Relaxed structures: TiTaPt2AlCu3

Biaxial strain was applied to TiTaPt2AlCu3 in the (001) plane. Positive strain is tensile. Indices refer to the conventional cell of the ordered crystal (Pmm2). The atoms and the rest of the lattice relaxed, so that the only stress is the imposed one.

TiTaPt2AlCu3 (Pmm2), -1% biaxial strain in the (001) plane, relaxed in r2SCAN (VASP):
{"group": "Pmm2", "cell": {"a": 3.821, "b": 3.867, "c": 7.687}, "sites": [["Al", "1b", 0, 0.5, 0.7497], ["Cu", "1c", 0.5, 0, 0.2542], ["Cu", "1c", 0.5, 0, 0.7606], ["Cu", "1d", 0.5, 0.5, 0.9755], ["Pt", "1a", 0, 0, 0.5263], ["Pt", "1b", 0, 0.5, 0.2448], ["Ta", "1a", 0, 0, 0.0075], ["Ti", "1d", 0.5, 0.5, 0.4814]]}

TiTaPt2AlCu3 (Pmm2), -1% biaxial strain in the (001) plane, relaxed in PBEsol (VASP):
{"group": "Pmm2", "cell": {"a": 3.795, "b": 3.857, "c": 7.639}, "sites": [["Al", "1b", 0, 0.5, 0.7496], ["Cu", "1c", 0.5, 0, 0.2552], ["Cu", "1c", 0.5, 0, 0.7593], ["Cu", "1d", 0.5, 0.5, 0.9773], ["Pt", "1a", 0, 0, 0.5237], ["Pt", "1b", 0, 0.5, 0.2456], ["Ta", "1a", 0, 0, 0.008], ["Ti", "1d", 0.5, 0.5, 0.4814]]}

TiTaPt2AlCu3 (Pmm2), -2% biaxial strain in the (001) plane, relaxed in r2SCAN (VASP):
{"group": "Pmm2", "cell": {"a": 3.783, "b": 3.828, "c": 7.803}, "sites": [["Al", "1b", 0, 0.5, 0.7502], ["Cu", "1c", 0.5, 0, 0.2542], ["Cu", "1c", 0.5, 0, 0.7602], ["Cu", "1d", 0.5, 0.5, 0.9744], ["Pt", "1a", 0, 0, 0.5263], ["Pt", "1b", 0, 0.5, 0.2451], ["Ta", "1a", 0, 0, 0.008], ["Ti", "1d", 0.5, 0.5, 0.4816]]}

TiTaPt2AlCu3 (Pmm2), -2% biaxial strain in the (001) plane, relaxed in PBEsol (VASP):
{"group": "Pmm2", "cell": {"a": 3.757, "b": 3.818, "c": 7.755}, "sites": [["Al", "1b", 0, 0.5, 0.75], ["Cu", "1c", 0.5, 0, 0.2553], ["Cu", "1c", 0.5, 0, 0.7589], ["Cu", "1d", 0.5, 0.5, 0.976], ["Pt", "1a", 0, 0, 0.5237], ["Pt", "1b", 0, 0.5, 0.246], ["Ta", "1a", 0, 0, 0.0086], ["Ti", "1d", 0.5, 0.5, 0.4815]]}

TiTaPt2AlCu3 (Pmm2), -3% biaxial strain in the (001) plane, relaxed in r2SCAN (VASP):
{"group": "Pmm2", "cell": {"a": 3.744, "b": 3.789, "c": 7.924}, "sites": [["Al", "1b", 0, 0.5, 0.7508], ["Cu", "1c", 0.5, 0, 0.2545], ["Cu", "1c", 0.5, 0, 0.7594], ["Cu", "1d", 0.5, 0.5, 0.9728], ["Pt", "1a", 0, 0, 0.5263], ["Pt", "1b", 0, 0.5, 0.2455], ["Ta", "1a", 0, 0, 0.0088], ["Ti", "1d", 0.5, 0.5, 0.4819]]}

TiTaPt2AlCu3 (Pmm2), -3% biaxial strain in the (001) plane, relaxed in PBEsol (VASP):
{"group": "Pmm2", "cell": {"a": 3.718, "b": 3.779, "c": 7.876}, "sites": [["Al", "1b", 0, 0.5, 0.7505], ["Cu", "1c", 0.5, 0, 0.2555], ["Cu", "1c", 0.5, 0, 0.7582], ["Cu", "1d", 0.5, 0.5, 0.9745], ["Pt", "1a", 0, 0, 0.5237], ["Pt", "1b", 0, 0.5, 0.2464], ["Ta", "1a", 0, 0, 0.0094], ["Ti", "1d", 0.5, 0.5, 0.4817]]}

TiTaPt2AlCu3 (Pmm2), -3% biaxial strain in the (001) plane, other dimensions held, relaxed in r2SCAN (VASP):
{"group": "Pmm2", "cell": {"a": 3.744, "b": 3.789, "c": 7.568}, "sites": [["Al", "1b", 0, 0.5, 0.7503], ["Cu", "1c", 0.5, 0, 0.2541], ["Cu", "1c", 0.5, 0, 0.7592], ["Cu", "1d", 0.5, 0.5, 0.9758], ["Pt", "1a", 0, 0, 0.5252], ["Pt", "1b", 0, 0.5, 0.2454], ["Ta", "1a", 0, 0, 0.0053], ["Ti", "1d", 0.5, 0.5, 0.4847]]}

TiTaPt2AlCu3 (Pmm2), -3% biaxial strain in the (001) plane, other dimensions held, relaxed in PBEsol (VASP):
{"group": "Pmm2", "cell": {"a": 3.718, "b": 3.779, "c": 7.521}, "sites": [["Al", "1b", 0, 0.5, 0.7501], ["Cu", "1c", 0.5, 0, 0.2549], ["Cu", "1c", 0.5, 0, 0.7583], ["Cu", "1d", 0.5, 0.5, 0.9774], ["Pt", "1a", 0, 0, 0.523], ["Pt", "1b", 0, 0.5, 0.2461], ["Ta", "1a", 0, 0, 0.0057], ["Ti", "1d", 0.5, 0.5, 0.4847]]}
